Crystal record: UCr2 (Fd-3m)

This crystal was modelled from UMn2 (Fd-3m) by replacing Mn by Co, then replacing Co by Ir, then replacing Ir by Cr.

Method
The geometry is from PBEsol (our DFT code, 420 eV cutoff) under symmetry constraints. Values from the hybrid HSE06 (our DFT code) follow a separate relaxation.

Computing times, on virtual CPUs of a shared AMD EPYC server
Method | k-points | One run
PBEsol (our DFT code) | 9×9×9 | 19 s on 1 CPU
r2SCAN (our DFT code) | 9×9×9 | 22 s on 1 CPU
HSE06 (our DFT code) | 7×7×7 | 77 s on 8 CPUs
One run is the wall time to compute the 6-atom cell from scratch, at fixed geometry with those k-points, plus any analysis of its bands, orbitals and charges, which differs between methods.

A machine-learned potential finds that this structure, once disturbed, distorts and gains at least 45 meV per atom. The properties listed below are for a state with no moment on Cr. Spin-orbit coupling is strong in a 5f shell, and a method leaves it out unless its name or settings say otherwise. Spin-orbit coupling splits 5f bands by about 1 eV, so the gaps, masses and densities of states of a method without it are rough. PBEsol: Without a Hubbard U, the 5f levels lie too near the Fermi level, and PBEsol's volumes for magnetic 5f compounds are typically 4 to 5% below the measured ones. HSE06: A partly filled 5f shell can settle in one of several states, which need not be the lowest, nor the same in every cell. HSE06 tends to make a metal's bands too wide and its moments too large, so a GGA is often nearer to measurement. The density of states is a broadened average over interpolated bands, and can be 20% or more from the value at the Fermi level itself.

Structure
The crystal is cubic (Fd-3m). Its primitive cell in POSCAR format:
UCr2
1.0
0 3.5006 3.5006
3.5006 0 3.5006
3.5006 3.5006 0
Cr U
4 2
Direct
0.125 0.125 0.125
0.125 0.125 0.625
0.125 0.625 0.125
0.625 0.125 0.125
0.5 0.5 0.5
0.75 0.75 0.75

Stability
At 0 K, PBEsol finds it unstable against strain, though optPBE-vdW in the program VASP finds no imaginary vibration at the zone centre. In PBEsol it is unstable against its elements.

Properties
Formation energy (eV/atom): PBEsol gives 0.243, HSE06 gives 1.084
Volume per atom (Å³): PBEsol gives 14.30, HSE06 gives 14.30
Density of states at E_F (states/eV per atom): PBEsol gives 1.62, HSE06 gives 1.09
Highest phonon at Γ (cm⁻¹): PBEsol gives 394, HSE06 gives 382

It has no band gap in PBEsol, and the states at the Fermi level are mainly Cr d and U f. It has none in HSE06 either.